Relaxed structures: SrZnSb2

Films of SrZnSb2 with (100) faces were cut to different thicknesses. Each has the bulk's composition, and bare surfaces. Indices refer to the conventional cell of the ordered crystal (I4/mmm). The in-plane lattice was held at the bulk's, and all atoms relaxed.

SrZnSb2 (I4/mmm), relaxed in PBEsol:
{"group": "I4/mmm", "cell": {"a": 4.362, "c": 22.429}, "sites": [["Sb", "4c", 0, 0.5, 0], ["Sb", "4e", 0, 0, 0.3244], ["Sr", "4e", 0, 0, 0.1164], ["Zn", "4d", 0, 0.5, 0.25]]}

The (100) surface of SrZnSb2 (I4/mmm), 4.4 Å film, relaxed in r2SCAN:
16
Lattice="23.1866 0 0 0 4.3955 0 0 0 15.1808" pbc="T T F"
Sb 0 0 3.844
Sb 5.214 2.198 5.613
Sb 17.972 2.198 5.613
Sr 2.717 0 5.652
Sr 20.47 0 5.652
Sb 0 2.198 5.829
Zn 5.928 0 6.884
Zn 17.259 0 6.884
Zn 5.666 2.198 8.297
Zn 17.521 2.198 8.297
Sb 11.593 0 9.352
Sr 8.876 2.198 9.529
Sr 14.31 2.198 9.529
Sb 6.379 0 9.568
Sb 16.808 0 9.568
Sb 11.593 2.198 11.336

The (100) surface of SrZnSb2 (I4/mmm), 4.4 Å film, relaxed in PBEsol:
16
Lattice="22.4279 0 0 0 4.3615 0 0 0 15.1808" pbc="T T F"
Sb 0 0 4.015
Sb 5.162 2.181 5.581
Sb 17.266 2.181 5.581
Sr 2.69 0 5.802
Sr 19.738 0 5.802
Sb 0 2.181 5.991
Zn 5.853 0 6.9
Zn 16.575 0 6.9
Zn 5.361 2.181 8.281
Zn 17.067 2.181 8.281
Sb 11.214 0 9.19
Sr 8.524 2.181 9.379
Sr 13.903 2.181 9.379
Sb 6.052 0 9.6
Sb 16.376 0 9.6
Sb 11.214 2.181 11.166

The (100) surface of SrZnSb2 (I4/mmm), 6.5 Å film, relaxed in r2SCAN:
24
Lattice="23.1866 0 0 0 4.3955 0 0 0 17.3616" pbc="T T F"
Sb 4.581 2.198 6.237
Sb 18.606 2.198 6.237
Sb 11.593 0 6.413
Sr 9.023 2.198 6.562
Sr 14.163 2.198 6.562
Sb 0 0 6.654
Zn 5.811 0 6.859
Zn 17.375 0 6.859
Sr 2.855 0 8.681
Sb 7.812 0 8.681
Sb 15.374 0 8.681
Sr 20.332 0 8.681
Sb 0 2.198 8.681
Zn 5.81 2.198 8.681
Sb 11.593 2.198 8.681
Zn 17.377 2.198 8.681
Zn 5.811 0 10.503
Zn 17.375 0 10.503
Sb 0 0 10.708
Sr 9.023 2.198 10.799
Sr 14.163 2.198 10.799
Sb 11.593 0 10.949
Sb 4.581 2.198 11.125
Sb 18.606 2.198 11.125

The (100) surface of SrZnSb2 (I4/mmm), 6.5 Å film, relaxed in PBEsol:
24
Lattice="22.4279 0 0 0 4.3615 0 0 0 17.3616" pbc="T T F"
Sb 4.479 2.181 6.224
Sb 17.948 2.181 6.224
Sb 11.214 0 6.458
Sr 8.662 2.181 6.511
Sr 13.766 2.181 6.511
Sb 0 0 6.668
Zn 5.703 0 6.894
Zn 16.725 0 6.894
Sr 2.818 0 8.681
Sb 7.713 0 8.681
Sb 14.715 0 8.681
Sr 19.61 0 8.681
Sb 0 2.181 8.681
Zn 5.706 2.181 8.681
Sb 11.214 2.181 8.681
Zn 16.722 2.181 8.681
Zn 5.703 0 10.468
Zn 16.725 0 10.468
Sb 0 0 10.694
Sb 11.214 0 10.903
Sr 8.662 2.181 10.85
Sr 13.766 2.181 10.85
Sb 4.479 2.181 11.137
Sb 17.948 2.181 11.137

The (100) surface of SrZnSb2 (I4/mmm), 8.7 Å film, relaxed in r2SCAN:
32
Lattice="23.1866 0 0 0 4.3955 0 0 0 19.5424" pbc="T T F"
Sb 0 0 5.959
Sb 5.283 2.198 6.156
Sb 17.904 2.198 6.156
Sb 11.593 0 7.033
Sr 8.914 2.198 7.033
Sr 14.273 2.198 7.033
Zn 6.248 0 7.115
Zn 16.939 0 7.115
Sr 2.761 0 7.844
Sr 20.426 0 7.844
Sb 0 2.198 7.878
Zn 6.06 2.198 8.851
Zn 17.127 2.198 8.851
Sb 11.593 2.198 9.044
Sb 7.828 0 9.292
Sb 15.359 0 9.292
Sb 3.766 2.198 10.251
Sb 19.421 2.198 10.251
Sb 0 0 10.499
Zn 5.534 0 10.692
Zn 17.653 0 10.692
Sb 11.593 0 11.664
Sr 8.833 2.198 11.699
Sr 14.354 2.198 11.699
Zn 5.346 2.198 12.428
Zn 17.841 2.198 12.428
Sr 2.68 0 12.509
Sr 20.507 0 12.509
Sb 0 2.198 12.509
Sb 6.31 0 13.386
Sb 16.876 0 13.386
Sb 11.593 2.198 13.583

The (100) surface of SrZnSb2 (I4/mmm), 8.7 Å film, relaxed in PBEsol:
32
Lattice="22.4279 0 0 0 4.3615 0 0 0 19.5424" pbc="T T F"
Sb 0 0 6.017
Sb 5.12 2.181 6.201
Sb 17.308 2.181 6.201
Sr 8.629 2.181 7.036
Sr 13.799 2.181 7.036
Zn 6.076 0 7.197
Sb 11.214 0 7.167
Zn 16.352 0 7.197
Sr 2.746 0 7.847
Sr 19.682 0 7.847
Sb 0 2.181 7.912
Zn 5.891 2.181 8.918
Zn 16.537 2.181 8.918
Sb 11.214 2.181 9.169
Sb 7.686 0 9.321
Sb 14.742 0 9.321
Sb 3.528 2.181 10.221
Sb 18.9 2.181 10.221
Sb 0 0 10.373
Zn 5.323 0 10.624
Zn 17.105 0 10.624
Sb 11.214 0 11.631
Sr 8.468 2.181 11.695
Sr 13.96 2.181 11.695
Zn 5.138 2.181 12.345
Zn 17.29 2.181 12.345
Sb 0 2.181 12.375
Sr 2.585 0 12.506
Sr 19.843 0 12.506
Sb 6.094 0 13.342
Sb 16.334 0 13.342
Sb 11.214 2.181 13.526

The (100) surface of SrZnSb2 (I4/mmm), 10.9 Å film, relaxed in r2SCAN:
40
Lattice="23.1866 0 0 0 4.3955 0 0 0 21.7232" pbc="T T F"
Sb 4.526 2.198 6.249
Sb 18.66 2.198 6.249
Sb 11.593 0 6.273
Sr 9.009 2.198 6.599
Sr 14.178 2.198 6.599
Sb 0 0 6.704
Zn 5.798 0 6.816
Zn 17.388 0 6.816
Sr 2.822 0 8.505
Sr 20.365 0 8.505
Zn 5.857 2.198 8.638
Sb 11.593 2.198 8.571
Zn 17.329 2.198 8.638
Sb 7.655 0 8.749
Sb 15.532 0 8.749
Sb 0 2.198 8.652
Sb 0 0 10.862
Zn 5.861 0 10.862
Sb 11.593 0 10.862
Zn 17.326 0 10.862
Sb 4.208 2.198 10.862
Sr 9.092 2.198 10.862
Sr 14.095 2.198 10.862
Sb 18.979 2.198 10.862
Sb 7.655 0 12.974
Sb 15.532 0 12.974
Sb 0 2.198 13.071
Zn 5.857 2.198 13.086
Zn 17.329 2.198 13.086
Sr 2.822 0 13.219
Sr 20.365 0 13.219
Sb 11.593 2.198 13.152
Zn 5.798 0 14.907
Zn 17.388 0 14.907
Sb 0 0 15.019
Sr 9.009 2.198 15.124
Sr 14.178 2.198 15.124
Sb 11.593 0 15.45
Sb 4.526 2.198 15.474
Sb 18.66 2.198 15.474

The (100) surface of SrZnSb2 (I4/mmm), 10.9 Å film, relaxed in PBEsol:
40
Lattice="22.4279 0 0 0 4.3615 0 0 0 21.7232" pbc="T T F"
Sb 4.392 2.181 6.251
Sb 18.036 2.181 6.251
Sb 11.214 0 6.414
Sr 8.623 2.181 6.591
Sr 13.805 2.181 6.591
Sb 0 0 6.735
Zn 5.665 0 6.822
Zn 16.763 0 6.822
Sr 2.798 0 8.561
Sr 19.63 0 8.561
Sb 11.214 2.181 8.592
Sb 0 2.181 8.67
Zn 5.712 2.181 8.663
Zn 16.716 2.181 8.663
Sb 7.493 0 8.768
Sb 14.935 0 8.768
Sb 0 0 10.862
Zn 5.689 0 10.862
Sb 11.214 0 10.862
Zn 16.739 0 10.862
Sb 4.041 2.181 10.862
Sr 8.717 2.181 10.862
Sr 13.711 2.181 10.862
Sb 18.387 2.181 10.862
Sb 7.493 0 12.955
Sb 14.935 0 12.955
Sb 0 2.181 13.053
Zn 5.712 2.181 13.061
Sb 11.214 2.181 13.131
Zn 16.716 2.181 13.061
Sr 2.798 0 13.162
Sr 19.63 0 13.162
Zn 5.665 0 14.901
Zn 16.763 0 14.901
Sb 0 0 14.988
Sr 8.623 2.181 15.132
Sr 13.805 2.181 15.132
Sb 11.214 0 15.309
Sb 4.392 2.181 15.472
Sb 18.036 2.181 15.472
